Relaxed structures: BaSrSn2N4

In BaSrSn2N4, a fraction x of the Sn atoms was replaced by Ge. Every composition used one cell of 8 atoms with 2 of these sites, and the atoms and the lattice relaxed.

BaSrSn2N4 (I-4), relaxed in PBEsol (VASP):
{"group": "I-4", "cell": {"a": 6.012, "c": 7.738}, "sites": [["Ba", "2d", 0, 0.5, 0.75], ["N", "8g", 0.1772, 0.742, 0.3833], ["Sn", "2b", 0, 0, 0.5], ["Sn", "2c", 0, 0.5, 0.25], ["Sr", "2a", 0, 0, 0]]}

BaSrSn2N4 (I-4), relaxed in AM05 (Quantum ESPRESSO):
{"group": "I-4", "cell": {"a": 6.018, "c": 7.817}, "sites": [["Ba", "2d", 0, 0.5, 0.75], ["N", "8g", 0.1761, 0.7409, 0.3844], ["Sn", "2b", 0, 0, 0.5], ["Sn", "2c", 0, 0.5, 0.25], ["Sr", "2a", 0, 0, 0]]}

BaSrSn2N4 (I-4), relaxed in B1WC (VASP):
{"group": "I-4", "cell": {"a": 5.978, "c": 7.742}, "sites": [["Ba", "2d", 0, 0.5, 0.75], ["N", "8g", 0.1747, 0.7421, 0.3831], ["Sn", "2b", 0, 0, 0.5], ["Sn", "2c", 0, 0.5, 0.25], ["Sr", "2a", 0, 0, 0]]}

BaSrSn2N4 (I-4), relaxed in HSE06 (VASP):
{"group": "I-4", "cell": {"a": 5.983, "c": 7.931}, "sites": [["Ba", "2d", 0, 0.5, 0.75], ["N", "8g", 0.1724, 0.7424, 0.3825], ["Sn", "2b", 0, 0, 0.5], ["Sn", "2c", 0, 0.5, 0.25], ["Sr", "2a", 0, 0, 0]]}

BaSrSnGeN4 (I-4), relaxed in PBEsol (VASP):
{"group": "I-4", "cell": {"a": 5.861, "c": 7.564}, "sites": [["Ba", "2d", 0, 0.5, 0.75], ["Ge", "2b", 0, 0, 0.5], ["N", "8g", 0.1603, 0.76, 0.3881], ["Sn", "2c", 0, 0.5, 0.25], ["Sr", "2a", 0, 0, 0]]}

BaSrSnGeN4 (I-4), relaxed in AM05 (Quantum ESPRESSO):
{"group": "I-4", "cell": {"a": 5.868, "c": 7.638}, "sites": [["Ba", "2d", 0, 0.5, 0.75], ["Ge", "2b", 0, 0, 0.5], ["N", "8g", 0.1592, 0.759, 0.389], ["Sn", "2c", 0, 0.5, 0.25], ["Sr", "2a", 0, 0, 0]]}

BaSrSnGeN4 (I-4), relaxed in B1WC (VASP):
{"group": "I-4", "cell": {"a": 5.828, "c": 7.563}, "sites": [["Ba", "2d", 0, 0.5, 0.75], ["Ge", "2b", 0, 0, 0.5], ["N", "8g", 0.1577, 0.7599, 0.3876], ["Sn", "2c", 0, 0.5, 0.25], ["Sr", "2a", 0, 0, 0]]}

BaSrSnGeN4 (I-4), relaxed in HSE06 (VASP):
{"group": "I-4", "cell": {"a": 5.835, "c": 7.72}, "sites": [["Ba", "2d", 0, 0.5, 0.75], ["Ge", "2b", 0, 0, 0.5], ["N", "8g", 0.1553, 0.7602, 0.387], ["Sn", "2c", 0, 0.5, 0.25], ["Sr", "2a", 0, 0, 0]]}

BaSrGe2N4 (I-4), relaxed in PBEsol (VASP):
{"group": "I-4", "cell": {"a": 5.726, "c": 7.269}, "sites": [["Ba", "2d", 0, 0.5, 0.75], ["Ge", "2b", 0, 0, 0.5], ["Ge", "2c", 0, 0.5, 0.25], ["N", "8g", 0.1429, 0.7455, 0.3792], ["Sr", "2a", 0, 0, 0]]}

BaSrGe2N4 (I-4), relaxed in HSE06 (VASP):
{"group": "I-4", "cell": {"a": 5.702, "c": 7.396}, "sites": [["Ba", "2d", 0, 0.5, 0.75], ["Ge", "2b", 0, 0, 0.5], ["Ge", "2c", 0, 0.5, 0.25], ["N", "8g", 0.138, 0.7457, 0.379], ["Sr", "2a", 0, 0, 0]]}

BaSrGe2N4 (I-4), relaxed in AM05 (SIESTA):
{"group": "I-4", "cell": {"a": 5.788, "c": 7.257}, "sites": [["Ba", "2d", 0, 0.5, 0.75], ["Ge", "2b", 0, 0, 0.5], ["Ge", "2c", 0, 0.5, 0.25], ["N", "8g", 0.1465, 0.7449, 0.3798], ["Sr", "2a", 0, 0, 0]]}
